Crystal record: Cu4IrNiAl6 (P4mm)

Cu4IrNiAl6 was derived from Ru4IrNiAl6 (P4mm; itself made from RuAl by substitution) by replacing Ru by Cu.

Structure relaxed by r2SCAN in our DFT code. Relaxed separately: the machine-learned potential SevenNet-l3i5.

Computing times, on virtual CPUs of a shared AMD EPYC server
Method | k-points | One run
r2SCAN (our DFT code) | 11×11×2 | 78 s on 1 CPU
r2SCAN (VASP) | 11×11×2 | not given
r2SCAN+rVV10 (our DFT code) | 11×11×2 | 60 s on 1 CPU
HSE06 (our DFT code) | 10×10×2 | 64 s on 6 CPUs
HISS (our DFT code) | 10×10×2 | 61 s on 6 CPUs
SevenNet-l3i5 | n/a | under 1 s on 1 CPU
One run is the wall time to compute the 12-atom cell from scratch, at fixed geometry with those k-points, plus any analysis of its bands, orbitals and charges, which differs between methods.

The properties listed below are for a state with no moment on Ni. The density of states is a broadened average over interpolated bands, and can be 20% or more from the value at the Fermi level itself.

The crystal is tetragonal (P4mm). Its primitive cell in extended XYZ format, in Å:
12
Lattice="2.9465 0 0 0 2.9465 0 0 0 17.6871" pbc="T T T"
Al 0 0 17.676
Al 0 0 3.041
Al 0 0 6.008
Al 0 0 8.746
Al 0 0 11.716
Al 0 0 14.713
Ni 1.473 1.473 7.404
Cu 1.473 1.473 4.54
Cu 1.473 1.473 10.243
Cu 1.473 1.473 13.214
Cu 1.473 1.473 16.16
Ir 1.473 1.473 1.505

Formation energy (eV/atom): r2SCAN gives −0.427, SevenNet-l3i5 gives −0.428
Volume per atom (Å³): r2SCAN gives 12.80, SevenNet-l3i5 gives 13.20
Bulk modulus (GPa): SevenNet-l3i5 gives 112
Density of states within 0.4 eV of E_F (states/eV per atom): r2SCAN gives 0.24

It has no band gap in r2SCAN. It has none in HSE06 or HISS either.

At 0 K, SevenNet-l3i5 finds it unstable, with imaginary vibration in a supercell of 48 atoms (down to 48i cm⁻¹).